Relaxed structures: TaMo3

In TaMo3, every Ta atom was replaced by Ti or W. Each began in the structure of TaMo3, and the atoms and the lattice relaxed within its symmetry.

TaMo3 (P4/nmm), relaxed in N12 (VASP):
{"group": "P4/nmm", "origin": 2, "cell": {"a": 3.165, "c": 12.729}, "sites": [["Mo", "2c", 0.25, 0.25, 0.0596], ["Mo", "2c", 0.25, 0.25, 0.3174], ["Mo", "2c", 0.25, 0.25, 0.5629], ["Ta", "2c", 0.25, 0.25, 0.8113]]}

TaMo3 (P4/nmm), relaxed in LDA (VASP):
{"group": "P4/nmm", "origin": 2, "cell": {"a": 3.145, "c": 12.633}, "sites": [["Mo", "2c", 0.25, 0.25, 0.0601], ["Mo", "2c", 0.25, 0.25, 0.3171], ["Mo", "2c", 0.25, 0.25, 0.5626], ["Ta", "2c", 0.25, 0.25, 0.8112]]}

TaMo3 (P4/nmm), relaxed in rSCAN (VASP):
{"group": "P4/nmm", "origin": 2, "cell": {"a": 3.18, "c": 12.798}, "sites": [["Mo", "2c", 0.25, 0.25, 0.0598], ["Mo", "2c", 0.25, 0.25, 0.3176], ["Mo", "2c", 0.25, 0.25, 0.5627], ["Ta", "2c", 0.25, 0.25, 0.8112]]}

TiMo3 (P4/nmm), relaxed in r2SCAN (our DFT code):
{"group": "P4/nmm", "origin": 2, "cell": {"a": 3.142, "c": 12.689}, "sites": [["Mo", "2c", 0.25, 0.25, 0.0579], ["Mo", "2c", 0.25, 0.25, 0.3174], ["Mo", "2c", 0.25, 0.25, 0.5649], ["Ti", "2c", 0.25, 0.25, 0.8115]]}

TiMo3 (P4/nmm), relaxed in PBEsol (our DFT code):
{"group": "P4/nmm", "origin": 2, "cell": {"a": 3.12, "c": 12.578}, "sites": [["Mo", "2c", 0.25, 0.25, 0.0586], ["Mo", "2c", 0.25, 0.25, 0.3164], ["Mo", "2c", 0.25, 0.25, 0.5648], ["Ti", "2c", 0.25, 0.25, 0.8117]]}

TiMo3 (P4/nmm), relaxed in N12 (VASP):
{"group": "P4/nmm", "origin": 2, "cell": {"a": 3.128, "c": 12.617}, "sites": [["Mo", "2c", 0.25, 0.25, 0.0582], ["Mo", "2c", 0.25, 0.25, 0.3167], ["Mo", "2c", 0.25, 0.25, 0.5652], ["Ti", "2c", 0.25, 0.25, 0.8117]]}

TiMo3 (P4/nmm), relaxed in LDA (VASP):
{"group": "P4/nmm", "origin": 2, "cell": {"a": 3.102, "c": 12.493}, "sites": [["Mo", "2c", 0.25, 0.25, 0.0591], ["Mo", "2c", 0.25, 0.25, 0.3156], ["Mo", "2c", 0.25, 0.25, 0.5649], ["Ti", "2c", 0.25, 0.25, 0.812]]}

TiMo3 (P4/nmm), relaxed in HSE06 (our DFT code):
{"group": "P4/nmm", "origin": 2, "cell": {"a": 3.126, "c": 12.685}, "sites": [["Mo", "2c", 0.25, 0.25, 0.0566], ["Mo", "2c", 0.25, 0.25, 0.3188], ["Mo", "2c", 0.25, 0.25, 0.565], ["Ti", "2c", 0.25, 0.25, 0.8108]]}

WMo3 (P4/nmm), relaxed in r2SCAN (our DFT code):
{"group": "P4/nmm", "origin": 2, "cell": {"a": 3.156, "c": 12.621}, "sites": [["Mo", "2c", 0.25, 0.25, 0.0625], ["Mo", "2c", 0.25, 0.25, 0.3128], ["Mo", "2c", 0.25, 0.25, 0.5622], ["W", "2c", 0.25, 0.25, 0.8124]]}

WMo3 (P4/nmm), relaxed in PBEsol (our DFT code):
{"group": "P4/nmm", "origin": 2, "cell": {"a": 3.136, "c": 12.545}, "sites": [["Mo", "2c", 0.25, 0.25, 0.0625], ["Mo", "2c", 0.25, 0.25, 0.313], ["Mo", "2c", 0.25, 0.25, 0.5621], ["W", "2c", 0.25, 0.25, 0.8124]]}

WMo3 (P4/nmm), relaxed in N12 (VASP):
{"group": "P4/nmm", "origin": 2, "cell": {"a": 3.144, "c": 12.576}, "sites": [["Mo", "2c", 0.25, 0.25, 0.0625], ["Mo", "2c", 0.25, 0.25, 0.3128], ["Mo", "2c", 0.25, 0.25, 0.5622], ["W", "2c", 0.25, 0.25, 0.8124]]}

WMo3 (P4/nmm), relaxed in LDA (VASP):
{"group": "P4/nmm", "origin": 2, "cell": {"a": 3.122, "c": 12.496}, "sites": [["Mo", "2c", 0.25, 0.25, 0.0625], ["Mo", "2c", 0.25, 0.25, 0.313], ["Mo", "2c", 0.25, 0.25, 0.562], ["W", "2c", 0.25, 0.25, 0.8123]]}

WMo3 (P4/nmm), relaxed in rSCAN (VASP):
{"group": "P4/nmm", "origin": 2, "cell": {"a": 3.158, "c": 12.629}, "sites": [["Mo", "2c", 0.25, 0.25, 0.0625], ["Mo", "2c", 0.25, 0.25, 0.3129], ["Mo", "2c", 0.25, 0.25, 0.5621], ["W", "2c", 0.25, 0.25, 0.8124]]}

WMo3 (P4/nmm), relaxed in HSE06 (our DFT code):
{"group": "P4/nmm", "origin": 2, "cell": {"a": 3.141, "c": 12.566}, "sites": [["Mo", "2c", 0.25, 0.25, 0.0622], ["Mo", "2c", 0.25, 0.25, 0.3132], ["Mo", "2c", 0.25, 0.25, 0.5621], ["W", "2c", 0.25, 0.25, 0.8124]]}
